Crystal record: Mg8Ru4AlIn3 (Imm2)

This crystal was modelled from Mg2RuGa (P63/mmc) by replacing Ga by In, then replacing 25% of the In by Al in an ordered pattern.

Method
r2SCAN: meta-GGA DFT (VASP), gave the structure
PBEsol: plane-wave DFT (VASP), relaxed for itself
PET-OMat-S: machine-learned potential, relaxed for itself

Computing times, on virtual CPUs of a shared Intel Xeon server
Method | k-points | One run
r2SCAN (VASP) | 7×7×7 | 3.3 min on 12 CPUs
PBEsol (VASP) | 7×7×7 | 3 min on 8 CPUs
PET-OMat-S | n/a | under 1 s on 1 CPU
One run is the wall time to compute the 16-atom cell from scratch, at fixed geometry with those k-points, plus any analysis of its bands, orbitals and charges, which differs between methods.

The density of states is a broadened average over interpolated bands, and can be 20% or more from the value at the Fermi level itself. The k-mesh alone can make changes of about 3% in the density of states, so its trend here is hardly resolved.

Properties
Formation energy (eV/atom): r2SCAN gives −0.116, PBEsol gives −0.065, PET-OMat-S gives −0.074
Volume per atom (Å³): r2SCAN gives 18.85, PBEsol gives 18.66, PET-OMat-S gives 19.23
Bulk modulus (GPa): PET-OMat-S gives 78
Density of states within 0.4 eV of E_F (states/eV per atom): r2SCAN gives 0.52, PBEsol gives 0.54

It has no band gap in r2SCAN, and the states at the Fermi level are mainly Ru d.

Stability
At 0 K, PET-OMat-S finds a vibration that is very soft or unstable. Its r2SCAN energy of mixing from Mg2RuIn and Mg2RuAl in the P63/mmc structure is +7 meV/atom.

Structure
The crystal is orthorhombic (Imm2). Its primitive cell in POSCAR format:
Mg8Ru4AlIn3
1.0
-4.5229 0 0
0 7.9276 0
-2.2615 -3.9638 -8.4114
Mg Al In Ru
8 1 3 4
Direct
0.2866 0.0463 0.4269
0.7891 0.5463 0.4218
0.7104 0.9489 0.5792
0.2113 0.4634 0.5775
0.5396 0.1197 0.9208
0.0387 0.6359 0.9225
0.4609 0.8744 0.0782
0.9634 0.3694 0.0731
0.125 0.8721 0.75
0.625 0.3749 0.75
0.3767 0.6244 0.2466
0.8733 0.1278 0.2534
0.125 0.1882 0.75
0.625 0.7194 0.75
0.8753 0.7941 0.2495
0.3747 0.2946 0.2505